Relaxed structures: ZrMo2O8

A uniaxial stress strained ZrMo2O8 along [001]. Positive strain is tensile. The atoms and the rest of the lattice relaxed, so that the only stress is the imposed one.

ZrMo2O8 (C2/m), -1.6% uniaxial strain along [001], relaxed in r2SCAN+D3(BJ) (VASP):
{"group": "C2/m", "cell": {"a": 9.779, "b": 6.035, "c": 5.359, "beta": 94.0}, "sites": [["Mo", "4i", 0.1565, 0.5, 0.6838], ["O", "4i", 0.1144, 0.5, 0.3673], ["O", "4i", 0.1606, 0, 0.2822], ["O", "8j", 0.1063, 0.245, 0.8233], ["Zr", "2a", 0, 0, 0]]}

ZrMo2O8 (C2/m), -1.6% uniaxial strain along [001], relaxed in rev-vdW-DF2 (VASP):
{"group": "C2/m", "cell": {"a": 9.842, "b": 6.054, "c": 5.483, "beta": 94.16}, "sites": [["Mo", "4i", 0.1557, 0.5, 0.6866], ["O", "4i", 0.1161, 0.5, 0.3746], ["O", "4i", 0.1618, 0, 0.2739], ["O", "8j", 0.1037, 0.2452, 0.823], ["Zr", "2a", 0, 0, 0]]}

ZrMo2O8 (C2/m), -0.8% uniaxial strain along [001], relaxed in r2SCAN+D3(BJ) (VASP):
{"group": "C2/m", "cell": {"a": 9.777, "b": 6.026, "c": 5.402, "beta": 94.11}, "sites": [["Mo", "4i", 0.1563, 0.5, 0.6847], ["O", "4i", 0.1148, 0.5, 0.3704], ["O", "4i", 0.1608, 0, 0.28], ["O", "8j", 0.1058, 0.245, 0.8236], ["Zr", "2a", 0, 0, 0]]}

ZrMo2O8 (C2/m), -0.8% uniaxial strain along [001], relaxed in rev-vdW-DF2 (VASP):
{"group": "C2/m", "cell": {"a": 9.856, "b": 6.044, "c": 5.527, "beta": 94.19}, "sites": [["Mo", "4i", 0.1558, 0.5, 0.6879], ["O", "4i", 0.1172, 0.5, 0.3782], ["O", "4i", 0.162, 0, 0.2708], ["O", "8j", 0.1029, 0.2454, 0.823], ["Zr", "2a", 0, 0, 0]]}

ZrMo2O8 (C2/m), +0.8% uniaxial strain along [001], relaxed in r2SCAN+D3(BJ) (VASP):
{"group": "C2/m", "cell": {"a": 9.783, "b": 6.01, "c": 5.488, "beta": 94.31}, "sites": [["Mo", "4i", 0.1558, 0.5, 0.6866], ["O", "4i", 0.1157, 0.5, 0.3765], ["O", "4i", 0.1615, 0, 0.2748], ["O", "8j", 0.1045, 0.2453, 0.8239], ["Zr", "2a", 0, 0, 0]]}

ZrMo2O8 (C2/m), +0.8% uniaxial strain along [001], relaxed in rev-vdW-DF2 (VASP):
{"group": "C2/m", "cell": {"a": 9.914, "b": 6.022, "c": 5.615, "beta": 93.92}, "sites": [["Mo", "4i", 0.1578, 0.5, 0.6911], ["O", "4i", 0.1219, 0.5, 0.3866], ["O", "4i", 0.1613, 0, 0.2635], ["O", "8j", 0.1012, 0.2462, 0.8226], ["Zr", "2a", 0, 0, 0]]}

ZrMo2O8 (C2/m), +1.6% uniaxial strain along [001], relaxed in r2SCAN+D3(BJ) (VASP):
{"group": "C2/m", "cell": {"a": 9.787, "b": 6.002, "c": 5.532, "beta": 94.39}, "sites": [["Mo", "4i", 0.1556, 0.5, 0.6877], ["O", "4i", 0.1163, 0.5, 0.3798], ["O", "4i", 0.1618, 0, 0.2721], ["O", "8j", 0.1038, 0.2454, 0.8241], ["Zr", "2a", 0, 0, 0]]}

ZrMo2O8 (C2/m), +1.6% uniaxial strain along [001], relaxed in rev-vdW-DF2 (VASP):
{"group": "C2/m", "cell": {"a": 9.949, "b": 6.01, "c": 5.66, "beta": 93.71}, "sites": [["Mo", "4i", 0.159, 0.5, 0.6928], ["O", "4i", 0.1247, 0.5, 0.3909], ["O", "4i", 0.161, 0, 0.2594], ["O", "8j", 0.1003, 0.2467, 0.8221], ["Zr", "2a", 0, 0, 0]]}

ZrMo2O8 (C2/m), +1.6% uniaxial strain along [001], other dimensions held, relaxed in r2SCAN+D3(BJ) (VASP):
{"group": "C2/m", "cell": {"a": 9.779, "b": 6.018, "c": 5.533, "beta": 94.28}, "sites": [["Mo", "4i", 0.1553, 0.5, 0.688], ["O", "4i", 0.1166, 0.5, 0.3801], ["O", "4i", 0.162, 0, 0.2711], ["O", "8j", 0.1034, 0.2457, 0.8238], ["Zr", "2a", 0, 0, 0]]}

ZrMo2O8 (C2/m), +1.6% uniaxial strain along [001], other dimensions held, relaxed in rev-vdW-DF2 (VASP):
{"group": "C2/m", "cell": {"a": 9.878, "b": 6.034, "c": 5.661, "beta": 94.21}, "sites": [["Mo", "4i", 0.1557, 0.5, 0.6918], ["O", "4i", 0.1204, 0.5, 0.3889], ["O", "4i", 0.1629, 0, 0.261], ["O", "8j", 0.1002, 0.2462, 0.8228], ["Zr", "2a", 0, 0, 0]]}
